LuSc2Sn3O6 (C2/m)

This crystal was modelled from ScSnO2 (R-3m) by replacing 33.3% of the Sc by Lu in an ordered pattern.

We optimised the atoms and lattice with plane-wave r2SCAN in our DFT code, keeping the symmetry. For comparison we relaxed it with PBEsol (our DFT code), the machine-learned potential SevenNet-l3i5 and optPBE-vdW (VASP).

Computing times, on virtual CPUs of a shared AMD EPYC server
Method | k-points | One run
r2SCAN (our DFT code) | 7×7×5 | 89 s on 1 CPU
PBEsol (our DFT code) | 7×7×5 | 67 s on 1 CPU
optPBE-vdW (VASP) | 7×7×5 | not given
r2SCAN (our DFT code, second run) | 7×7×5 | 72 s on 1 CPU
HSE06 (our DFT code) | 7×7×5 | 61 s on 8 CPUs
SevenNet-l3i5 | n/a | under 1 s on 1 CPU
One run is the wall time to compute the 12-atom cell from scratch, at fixed geometry with those k-points, plus any analysis of its bands, orbitals and charges, which differs between methods.

optPBE-vdW is a nonlocal van der Waals functional whose exchange was fitted to molecular dimers. The density of states is a broadened average over interpolated bands, and can be 20% or more from the value at the Fermi level itself.

The crystal is monoclinic (C2/m). Its primitive cell in POSCAR format:
LuSc2Sn3O6
1.0
0.0018 5.6356 0.0007
4.8834 2.8194 0.0013
-1.6292 -0.9406 -6.7144
O Lu Sc Sn
6 1 2 3
Direct
0.3451 0.9471 0.8418
0.6549 0.2922 0.8418
0 0.6024 0.8419
0.3451 0.7078 0.1582
0.6549 0.0529 0.1582
0 0.3976 0.1581
0 0 0
0.3333 0.3334 0
0.6667 0.6666 0
0.3391 0.8304 0.5
0.6609 0.1696 0.5
0 0.5 0.5

Property | Method and value
Formation energy (eV/atom) | r2SCAN gives −2.629, PBEsol gives −2.509, SevenNet-l3i5 gives −2.485, optPBE-vdW gives −2.645
Volume per atom (Å³) | r2SCAN gives 15.39, PBEsol gives 15.23, SevenNet-l3i5 gives 15.62, optPBE-vdW gives 15.99
Bulk modulus (GPa) | PBEsol gives 123, SevenNet-l3i5 gives 113
Density of states within 0.4 eV of E_F (states/eV per atom) | r2SCAN gives 0.12, PBEsol gives 0.12, optPBE-vdW gives 0.13
Shear modulus (GPa) | PBEsol gives 53, SevenNet-l3i5 gives 52
Debye temperature from elasticity (K) | PBEsol gives 382, SevenNet-l3i5 gives 381

It has no band gap in r2SCAN, and the states at the Fermi level are mainly Sn p and Sn s. It has none in HSE06 either.

At 0 K, r2SCAN finds no imaginary vibration at the zone centre.